Crystal record: GaBP2 (I212121)

GaBP2 was built from InP (F-43m) by making a 2 + 2 superlattice of In and Ga (001) planes, then replacing In by B, then rearranging the Ga and B atoms into a pattern of space group I212121.

Method
We optimised the atoms and lattice with plane-wave PBE in VASP, keeping the symmetry. We then ran the hybrid HSE06@PBE (GPAW) and r2SCAN (GPAW) on the result. For comparison we relaxed it with the machine-learned potential PET-OMat-S.

Computing times, on virtual CPUs of a shared server
Method | k-points | One run
PBE (VASP) | 5×5×5 | not given
r2SCAN (GPAW) | 5×5×5 | 27 min on 2 CPUs
HSE06@PBE (GPAW) | 3×3×3 | 12 min on 2 CPUs
PET-OMat-S | n/a | under 1 s on 1 CPU
One run is the wall time to compute the 16-atom cell from scratch, at fixed geometry with those k-points, plus any analysis of its bands, orbitals and charges, which differs between methods.

The formation energy's elemental references include orthorhombic P.

Structure
Orthorhombic, I212121 (No. 24), with a = 5.013 Å, b = 5.122 Å, c = 19.612 Å
P 4b (1/4, 0.464, 0), 4a (0.685, 0, 1/4), 8d (0.236, 0.051, 0.1256)
Ga 4c (0, 1/4, 0.5665), 4c (0, 1/4, 0.3089)
B 4c (0, 1/4, 0.0600), 4c (0, 1/4, 0.8147)

Ga has 4 P at 2.33 to 2.34 Å; B has 4 P at 2.02 to 2.04 Å.

Properties
Property | Method and value
Band gap (eV) | PBE gives 0.91, HSE06@PBE gives 1.60, r2SCAN gives 1.17
Formation energy (eV/atom) | PBE gives −0.253, PET-OMat-S gives −0.253
Volume per atom (Å³) | PBE gives 15.74, PET-OMat-S gives 15.75
Bulk modulus (GPa) | PET-OMat-S gives 108
Harmonic-mean electron mass (m_e) | PBE gives 0.288
Harmonic-mean hole mass (m_e) | PBE gives 0.32

In PBE the gap is nearly direct in this ordered cell; the valence edge is mainly P p; the conduction edge is mainly Ga s and P p.

Stability
At 0 K, PET-OMat-S finds no imaginary vibration in a supercell of 64 atoms.